Relaxed structures: TaMoPt2Se8

A uniaxial stress strained TaMoPt2Se8 along [1-100]. Positive strain is tensile. The atoms and the rest of the lattice relaxed, so that the only stress is the imposed one.

TaMoPt2Se8 (P-6m2), relaxed in r2SCAN+rVV10 (VASP):
{"group": "P-6m2", "cell": {"a": 3.456, "c": 25.041}, "sites": [["Mo", "1e", "2/3", "1/3", 0], ["Pt", "2h", "1/3", "2/3", 0.2565], ["Se", "2h", "1/3", "2/3", 0.0644], ["Se", "2h", "1/3", "2/3", 0.4338], ["Se", "2i", "2/3", "1/3", 0.192], ["Se", "2i", "2/3", "1/3", 0.3168], ["Ta", "1f", "2/3", "1/3", 0.5]]}

TaMoPt2Se8 (P-6m2), relaxed in rev-vdW-DF2 (VASP):
{"group": "P-6m2", "cell": {"a": 3.449, "c": 24.744}, "sites": [["Mo", "1e", "2/3", "1/3", 0], ["Pt", "2h", "1/3", "2/3", 0.2559], ["Se", "2h", "1/3", "2/3", 0.0659], ["Se", "2h", "1/3", "2/3", 0.4322], ["Se", "2i", "2/3", "1/3", 0.1894], ["Se", "2i", "2/3", "1/3", 0.3185], ["Ta", "1f", "2/3", "1/3", 0.5]]}

TaMoPt2Se8 (P-6m2), -1.6% uniaxial strain along [1-100], relaxed in r2SCAN+rVV10 (VASP):
{"group": "Amm2", "cell": {"a": 25.118, "b": 3.472, "c": 5.891}, "sites": [["Mo", "2a", 0, 0, 0.6643], ["Pt", "4c", 0.2568, 0, 0.3331], ["Se", "4c", 0.0645, 0, 0.3298], ["Se", "4c", 0.1919, 0, 0.6717], ["Se", "4c", 0.3173, 0, 0.6699], ["Se", "4c", 0.4337, 0, 0.3306], ["Ta", "2b", 0.5, 0, 0.6655]]}

TaMoPt2Se8 (P-6m2), -1.6% uniaxial strain along [1-100], relaxed in rev-vdW-DF2 (VASP):
{"group": "Amm2", "cell": {"a": 24.838, "b": 3.461, "c": 5.878}, "sites": [["Mo", "2a", 0, 0, 0.6646], ["Pt", "4c", 0.2562, 0, 0.3332], ["Se", "4c", 0.0659, 0, 0.33], ["Se", "4c", 0.1892, 0, 0.6713], ["Se", "4c", 0.3191, 0, 0.6695], ["Se", "4c", 0.4321, 0, 0.3308], ["Ta", "2b", 0.5, 0, 0.6658]]}

TaMoPt2Se8 (P-6m2), -0.8% uniaxial strain along [1-100], relaxed in r2SCAN+rVV10 (VASP):
{"group": "Amm2", "cell": {"a": 25.08, "b": 3.464, "c": 5.939}, "sites": [["Mo", "2a", 0, 0, 0.665], ["Pt", "4c", 0.2567, 0, 0.3334], ["Se", "4c", 0.0645, 0, 0.331], ["Se", "4c", 0.192, 0, 0.6694], ["Se", "4c", 0.3171, 0, 0.6686], ["Se", "4c", 0.4338, 0, 0.332], ["Ta", "2b", 0.5, 0, 0.6661]]}

TaMoPt2Se8 (P-6m2), -0.8% uniaxial strain along [1-100], relaxed in rev-vdW-DF2 (VASP):
{"group": "Amm2", "cell": {"a": 24.789, "b": 3.455, "c": 5.926}, "sites": [["Mo", "2a", 0, 0, 0.6654], ["Pt", "4c", 0.2561, 0, 0.3334], ["Se", "4c", 0.0659, 0, 0.3315], ["Se", "4c", 0.1893, 0, 0.6691], ["Se", "4c", 0.3188, 0, 0.6682], ["Se", "4c", 0.4321, 0, 0.332], ["Ta", "2b", 0.5, 0, 0.6662]]}

TaMoPt2Se8 (P-6m2), +0.8% uniaxial strain along [1-100], relaxed in r2SCAN+rVV10 (VASP):
{"group": "Amm2", "cell": {"a": 24.997, "b": 3.449, "c": 6.035}, "sites": [["Mo", "2a", 0, 0, 0.3316], ["Pt", "4c", 0.2564, 0, 0.6666], ["Se", "4c", 0.0644, 0, 0.6644], ["Se", "4c", 0.1921, 0, 0.3358], ["Se", "4c", 0.3165, 0, 0.3352], ["Se", "4c", 0.4338, 0, 0.6657], ["Ta", "2b", 0.5, 0, 0.3331]]}

TaMoPt2Se8 (P-6m2), +0.8% uniaxial strain along [1-100], relaxed in rev-vdW-DF2 (VASP):
{"group": "Amm2", "cell": {"a": 24.698, "b": 3.443, "c": 6.021}, "sites": [["Mo", "2a", 0, 0, 0.3324], ["Pt", "4c", 0.2557, 0, 0.6667], ["Se", "4c", 0.0659, 0, 0.6651], ["Se", "4c", 0.1895, 0, 0.3357], ["Se", "4c", 0.3182, 0, 0.3349], ["Se", "4c", 0.4322, 0, 0.6651], ["Ta", "2b", 0.5, 0, 0.3325]]}

TaMoPt2Se8 (P-6m2), +1.6% uniaxial strain along [1-100], relaxed in r2SCAN+rVV10 (VASP):
{"group": "Amm2", "cell": {"a": 24.948, "b": 3.441, "c": 6.083}, "sites": [["Mo", "2a", 0, 0, 0.3302], ["Pt", "4c", 0.2562, 0, 0.6664], ["Se", "4c", 0.0645, 0, 0.6625], ["Se", "4c", 0.1921, 0, 0.3384], ["Se", "4c", 0.3162, 0, 0.3371], ["Se", "4c", 0.4338, 0, 0.6643], ["Ta", "2b", 0.5, 0, 0.3324]]}

TaMoPt2Se8 (P-6m2), +1.6% uniaxial strain along [1-100], relaxed in rev-vdW-DF2 (VASP):
{"group": "Amm2", "cell": {"a": 24.654, "b": 3.436, "c": 6.069}, "sites": [["Mo", "2a", 0, 0, 0.3313], ["Pt", "4c", 0.2556, 0, 0.6669], ["Se", "4c", 0.0659, 0, 0.6634], ["Se", "4c", 0.1895, 0, 0.3382], ["Se", "4c", 0.3179, 0, 0.3368], ["Se", "4c", 0.4323, 0, 0.6633], ["Ta", "2b", 0.5, 0, 0.3315]]}

TaMoPt2Se8 (P-6m2), +1.6% uniaxial strain along [1-100], other dimensions held, relaxed in r2SCAN+rVV10 (VASP):
{"group": "Amm2", "cell": {"a": 25.029, "b": 3.456, "c": 6.083}, "sites": [["Mo", "2a", 0, 0, 0.3311], ["Pt", "4c", 0.2564, 0, 0.6666], ["Se", "4c", 0.0642, 0, 0.6636], ["Se", "4c", 0.1927, 0, 0.3374], ["Se", "4c", 0.3161, 0, 0.3365], ["Se", "4c", 0.4341, 0, 0.6644], ["Ta", "2b", 0.5, 0, 0.3322]]}

TaMoPt2Se8 (P-6m2), +1.6% uniaxial strain along [1-100], other dimensions held, relaxed in rev-vdW-DF2 (VASP):
{"group": "Amm2", "cell": {"a": 24.747, "b": 3.449, "c": 6.069}, "sites": [["Mo", "2a", 0, 0, 0.3315], ["Pt", "4c", 0.2559, 0, 0.6669], ["Se", "4c", 0.0656, 0, 0.6638], ["Se", "4c", 0.1902, 0, 0.3374], ["Se", "4c", 0.3178, 0, 0.3362], ["Se", "4c", 0.4326, 0, 0.664], ["Ta", "2b", 0.5, 0, 0.3319]]}
